Relaxed structures: CuAl3

Biaxial strain was applied to CuAl3 in the (11-20) plane. Positive strain is tensile. Indices refer to the conventional cell of the ordered crystal (R-3m). On the cubic axes of the simpler crystal in which Al and Cu aren't told apart, (11-20) is of the type {110}. The atoms and the rest of the lattice relaxed, so that the only stress is the imposed one.

CuAl3 (R-3m), +0.5% biaxial strain in the (11-20) plane, relaxed in PBE (Quantum ESPRESSO) (doubtful):
{"group": "C2/m", "cell": {"a": 4.931, "b": 2.818, "c": 8.913, "beta": 100.63}, "sites": [["Al", "2a", 0, 0, 0], ["Al", "4i", 0.2449, 0, 0.7329], ["Cu", "2d", 0, 0.5, 0.5]]}

CuAl3 (R-3m), +1% biaxial strain in the (11-20) plane, relaxed in PBE (Quantum ESPRESSO) (doubtful):
{"group": "C2/m", "cell": {"a": 4.955, "b": 2.803, "c": 8.958, "beta": 100.63}, "sites": [["Al", "2a", 0, 0, 0], ["Al", "4i", 0.245, 0, 0.7326], ["Cu", "2d", 0, 0.5, 0.5]]}

CuAl3 (R-3m), +1.5% biaxial strain in the (11-20) plane, relaxed in PBE (Quantum ESPRESSO) (doubtful):
{"group": "C2/m", "cell": {"a": 4.98, "b": 2.796, "c": 9.002, "beta": 100.63}, "sites": [["Al", "2a", 0, 0, 0], ["Al", "4i", 0.2452, 0, 0.7324], ["Cu", "2d", 0, 0.5, 0.5]]}

CuAl3 (R-3m), +1.5% biaxial strain in the (11-20) plane, other dimensions held, relaxed in PBE (Quantum ESPRESSO) (doubtful):
{"group": "C2/m", "cell": {"a": 4.98, "b": 2.833, "c": 9.002, "beta": 100.63}, "sites": [["Al", "2a", 0, 0, 0], ["Al", "4i", 0.2445, 0, 0.7321], ["Cu", "2d", 0, 0.5, 0.5]]}
